Relaxed structures: ScIn3N4

The amount of C in ScIn3N4 was varied, by putting it in place of one N atom (site 3 of 4) in cells of 32, 16 and 8 atoms. In each cell the atoms and the lattice relaxed.

C substituting for N (site 3 of 4) in ScIn3N4 (Pm), 6.25% C, spin-polarized, relaxed in r2SCAN (VASP):
32
Lattice="-5.6864 0 6.1658 5.6923 0 6.1713 5.6894 7.0438 0.0027" pbc="T T T"
N 2.199 1.762 1.062
N -0.738 0.024 2.033
Sc 2.837 3.515 2.063
In 5.737 3.525 4.046
In 5.737 7.041 4.046
N -3.54 0.006 4.062
N 2.218 0.009 4.059
In -0.015 3.517 4.112
N 2.149 3.516 4.065
N -0.672 1.72 5.146
N 5.018 1.802 5.149
In -2.852 1.742 5.151
In 2.837 1.78 5.153
In 2.819 5.283 5.157
C 5.003 5.283 5.189
In 8.509 5.283 5.173
In 0.019 1.735 7.194
N 2.202 1.759 7.231
In 5.709 1.787 7.197
In -0.007 5.283 7.203
In 5.72 5.283 7.233
N 2.164 5.283 7.252
N 7.921 5.283 7.267
Sc 2.84 0.006 8.231
N -0.735 3.498 8.202
Sc 2.844 3.528 8.208
Sc 2.844 7.038 8.208
N -0.735 0.003 8.25
N 4.955 3.518 8.253
N 2.221 3.513 10.228
In -0.012 0.005 10.281
N 5.001 5.283 11.328

C substituting for N (site 3 of 4) in ScIn3N4 (Pm), 6.25% C, spin-polarized, relaxed in PBEsol (VASP):
32
Lattice="-5.6515 0 6.1076 5.6683 0 6.1231 5.6599 7.05 0.0077" pbc="T T T"
N 2.193 1.764 1.063
N -0.735 0.023 2.027
Sc 2.826 3.518 2.039
N -3.51 0.006 4.019
N 2.204 0.012 4.02
N 2.15 3.519 4.027
In 0.028 0.002 4.051
In -0.006 3.531 4.075
In 5.688 3.523 4.059
In -2.833 1.75 5.098
N -0.664 1.757 5.103
In 2.827 1.775 5.106
N 4.996 1.768 5.111
In 2.823 5.287 5.105
C 4.999 5.287 5.121
In 8.466 5.287 5.121
In 0.026 1.744 7.141
In 5.686 1.781 7.149
N 2.201 1.761 7.178
In -0.002 5.287 7.154
N 2.166 5.287 7.191
In 5.702 5.287 7.161
N 7.893 5.287 7.212
N -0.726 3.502 8.142
Sc 2.831 3.53 8.133
Sc 2.831 7.045 8.133
N -0.728 -0.001 8.166
Sc 2.834 0.007 8.154
N 4.932 3.526 8.174
N 2.212 3.513 10.135
In 5.662 7.044 10.198
N 4.986 5.287 11.236

C substituting for N (site 3 of 4) in ScIn3N4 (Pm), 12.5% C, relaxed in r2SCAN (VASP) (doubtful: the cells may be in different spin or electronic states, so their differences needn't come from the stated change):
16
Lattice="-5.722 -3.5335 -0.0143 5.722 -3.5335 0.0143 0.0154 -3.5335 6.1462" pbc="T T T"
In 0.059 -5.3 1.037
In -0.01 -1.767 1.038
N -3.555 -5.3 1.069
N 2.253 -5.3 1.08
Sc -2.858 -3.545 2.028
Sc 2.864 -3.522 2.042
N -0.735 -7.051 2.051
N -0.735 -3.549 2.051
N -3.527 -7.07 4.031
N 2.195 -7.064 4.045
In 0.025 -7.067 4.079
In 0.025 -3.534 4.079
C -0.681 -8.834 5.147
In -2.868 -5.3 5.113
N -0.679 -5.3 5.124
In 2.857 -5.3 5.144

C substituting for N (site 3 of 4) in ScIn3N4 (Pm), 12.5% C, relaxed in PBEsol (VASP):
16
Lattice="-5.7028 -3.5165 -0.0167 5.7028 -3.5165 0.0167 0.018 -3.5165 6.1161" pbc="T T T"
In 0.062 -5.275 1.032
In -0.008 -1.758 1.035
N -3.54 -5.275 1.066
N 2.248 -5.275 1.079
N -0.739 -7.017 2.041
Sc -2.848 -3.528 2.014
N -0.739 -3.533 2.041
Sc 2.855 -3.505 2.031
N -3.512 -7.037 4.005
N 2.191 -7.029 4.021
In 0.028 -7.034 4.059
In 0.028 -3.515 4.059
C -0.678 -8.791 5.123
In -2.855 -5.275 5.085
N -0.675 -5.275 5.1
In 2.852 -5.275 5.12

C substituting for N (site 3 of 4) in ScIn3N4 (Pm), 25% C, relaxed in r2SCAN (VASP) (doubtful: the cells may be in different spin or electronic states, so their differences needn't come from the stated change):
8
Lattice="0 3.4794 0 -5.8064 0 -0.0163 0.0174 0 6.2169" pbc="T T T"
In -5.765 1.74 1.033
N -3.572 1.74 1.082
Sc -2.884 0 2.059
N -0.748 0 2.082
In -5.747 0 4.064
N -3.589 0 4.061
In -2.92 1.74 5.193
C -0.717 1.74 5.221

C substituting for N (site 3 of 4) in ScIn3N4 (Pm), 25% C, relaxed in PBEsol (VASP):
8
Lattice="0 3.4615 0 -5.7851 0 -0.0215 0.023 0 6.1829" pbc="T T T"
In -5.741 1.731 1.021
N -3.557 1.731 1.076
Sc -2.871 0 2.043
N -0.752 0 2.072
In -5.722 0 4.038
N -3.572 0 4.031
In -2.901 1.731 5.161
C -0.71 1.731 5.192
